Triclinic ZrSe2Br2 from first principles

The starting structure is a calculated one from the Alexandria database (agm002185078).

Method
VASP relaxed the cell in HSE06+D3, with PBE PAW potentials (Se, Br, Zr_sv), a 450 eV cutoff, Gaussian smearing of 0.02 eV, 25% exact exchange screened at 0.2 1/Å, Pulay mixing, and energies, forces and stresses corrected to twice the k-points along each axis by r2SCAN's change. A copy was also relaxed with r2SCAN+D3(BJ) (our DFT code) and the machine-learned potential PET-MAD-S 1.6+D3(BJ).

Computing times, on virtual CPUs of a shared AMD EPYC server
Method | k-points | One run
HSE06+D3 (VASP) | 3×2×2 | not given
r2SCAN+D3(BJ) (our DFT code) | 5×4×4 | 1.7 min on 1 CPU
r2SCAN (VASP) | 5×4×4 | not given
SCAN+rVV10 (VASP) | 5×4×4 | not given
HSEsol (our DFT code) | 3×2×2 | 64 s on 1 CPU
PET-MAD-S 1.6+D3(BJ) | n/a | under 1 s on 1 CPU
One run is the wall time to compute the 10-atom cell from scratch, at fixed geometry with those k-points, plus any analysis of its bands, orbitals and charges, which differs between methods. Semilocal runs correct the energies, forces and stresses of HSE06+D3 (VASP) and HSEsol (our DFT code) for a coarse k-mesh, and a single run's time leaves them out.

The formation energy's elemental references include the Br2 molecule. HSE06+D3 (VASP): In tests on layered crystals, this functional mostly had a layer's own lattice within 1%, but put the layers 2 to 3% too far apart. The HSE06+D3 k-mesh is coarse, which can put its gap about 0.05 eV off.

Structure
data_ZrSe2Br2
_symmetry_space_group_name_H-M 'P-1'
_symmetry_Int_Tables_number 2
_cell_length_a 6.802
_cell_length_b 7.079
_cell_length_c 7.507
_cell_angle_alpha 90.33
_cell_angle_beta 111.94
_cell_angle_gamma 118.7
loop_
_atom_site_label
_atom_site_fract_x
_atom_site_fract_y
_atom_site_fract_z
Se1 0.342 0.4212 0.6866
Se2 0.2761 0.5294 0.1126
Br1 0.1556 0.9835 0.2339
Br2 0.7295 0.1356 0.2341
Zr1 0.6424 0.7821 0.0006

Properties
Property | Method and value
Band gap (eV) | HSE06+D3 gives 2.10, r2SCAN+D3(BJ) gives 1.49
Formation energy (eV/atom) | r2SCAN+D3(BJ) gives −1.413, PET-MAD-S 1.6+D3(BJ) gives −1.426
Volume per atom (Å³) | HSE06+D3 gives 28.63, r2SCAN+D3(BJ) gives 27.95, PET-MAD-S 1.6+D3(BJ) gives 27.81
Bulk modulus (GPa) | PET-MAD-S 1.6+D3(BJ) gives 22

Stability
At 0 K, rVV10 in our DFT code finds no imaginary vibration at the zone centre.